Relaxed structures from a DFT study of In2O3 (Ia-3) with Si on 6.25% of the In sites (1.9×10²¹ cm⁻³); periodic array of neutral dopants, site beside 6 O, at the undoped r2SCAN lattice

They can include metastable forms, forms that only their symmetry keeps from distorting, and reference structures, such as a clean host or a free molecule. Many lattices were held, and may come from another functional.

A doped cell (In15SiO24), relaxed in r2SCAN on the undoped crystal's lattice:
{"group": "R-3", "cell": {"a": 14.364, "c": 8.796}, "sites": [["In", "9e", 0, 0.5, 0], ["In", "18f", 0.0155, 0.7794, 0.0183], ["In", "18f", 0.0697, 0.1743, 0.649], ["O", "18f", 0.0039, 0.2707, 0.7418], ["O", "18f", 0.0123, 0.4821, 0.7501], ["O", "18f", 0.0627, 0.1665, 0.3946], ["O", "18f", 0.0633, 0.1271, 0.8888], ["Si", "3a", 0, 0, 0]]}

A doped cell (In15SiO24), relaxed in r2SCAN on the undoped crystal's lattice:
{"group": "C2", "cell": {"a": 14.364, "b": 10.157, "c": 10.157, "beta": 135.0}, "sites": [["In", "2a", 0, 0.4693, 0], ["In", "2b", 0, 0.0334, 0.5], ["In", "2b", 0, 0.5306, 0.5], ["In", "4c", 0.0235, 0.7497, 0.2708], ["In", "4c", 0.0301, 0.2496, 0.7785], ["In", "4c", 0.2431, 0.0045, 0.5217], ["In", "4c", 0.2445, 0.7511, 0.2374], ["In", "4c", 0.2483, 0.4955, 0.9672], ["In", "4c", 0.2494, 0.2487, 0.2548], ["O", "4c", 0.0936, 0.105, 0.0058], ["O", "4c", 0.1068, 0.8823, 0.4999], ["O", "4c", 0.1079, 0.3796, 0.7031], ["O", "4c", 0.1092, 0.6246, 0.2057], ["O", "4c", 0.1093, 0.9227, 0.2095], ["O", "4c", 0.1219, 0.1591, 0.487], ["O", "4c", 0.1235, 0.3497, 0.2703], ["O", "4c", 0.1241, 0.6497, 0.7582], ["O", "4c", 0.1363, 0.8354, 0.977], ["O", "4c", 0.1498, 0.3831, 0.0226], ["O", "4c", 0.1517, 0.1067, 0.788], ["O", "4c", 0.1533, 0.6087, 0.519], ["Si", "2a", 0, 0.9994, 0]]}
